Computed properties of Ag2ZnGeSe3S (Cm)

Ag2ZnGeSe3S was derived from Cu2ZnGeS4 (I-42m) by replacing Cu by Ag, then replacing 75% of the S by Se in an ordered pattern.

Our DFT code relaxed the cell in r2SCAN, with our DFT code's soft PAW datasets, plane waves to 500 eV, Gaussian smearing of 0.02 eV. A copy was also relaxed with the hybrid HSE06 (our DFT code) and PBEsol (our DFT code).

Computing times, on virtual CPUs of a shared AMD EPYC server
Method | k-points | One run
r2SCAN (our DFT code) | 6×6×6 | 3.1 min on 1 CPU
PBEsol (our DFT code) | 6×6×6 | 1.9 min on 1 CPU
TASK (GPAW) | 6×6×6 | not given
B3LYP (VASP) | 3×3×3 | not given
HSE06 (our DFT code) | 3×3×3 | 72 s on 1 CPU
One run is the wall time to compute the 8-atom cell from scratch, at fixed geometry with those k-points, plus any analysis of its bands, orbitals and charges, which differs between methods. Semilocal runs correct the energies, forces and stresses of HSE06 (our DFT code) for a coarse k-mesh, and a single run's time leaves them out.

The formation energy's elemental references include the S8 molecule. The HSE06 k-mesh is coarse, which can put its gap about 0.05 eV off.

{"space_group": "Cm (No. 8)", "abc_angstrom": [7.787, 7.899, 7.325], "angles": [90, 121.89, 90], "sites": [["Se", "2a", 0.8589, 0, 0.2364], ["Se", "4b", 0.3888, 0.2436, 0.7781], ["S", "2a", 0.366, 0, 0.2134], ["Ag", "4b", 0.4955, 0.2302, 0.4914], ["Zn", "2a", 0.008, 0, 0.0076], ["Ge", "2a", 0.4985, 0, 0.0036]]}

At 0 K, r2SCAN finds no imaginary vibration at the zone centre.

Band gap (eV): r2SCAN gives 0.36, HSE06 gives 0.97, PBEsol gives 0.00
Formation energy (eV/atom): r2SCAN gives −0.393, HSE06 gives −0.425, PBEsol gives −0.288
Volume per atom (Å³): r2SCAN gives 23.91, HSE06 gives 24.24, PBEsol gives 23.31
Harmonic-mean electron mass (m_e): r2SCAN gives 0.088, HSE06 gives 0.130
Harmonic-mean hole mass (m_e): r2SCAN gives 0.20, HSE06 gives 0.30

In r2SCAN the valence edge is mainly Se p. The hybrid B3LYP in the program VASP disagrees on the band gap, giving 1.22 eV.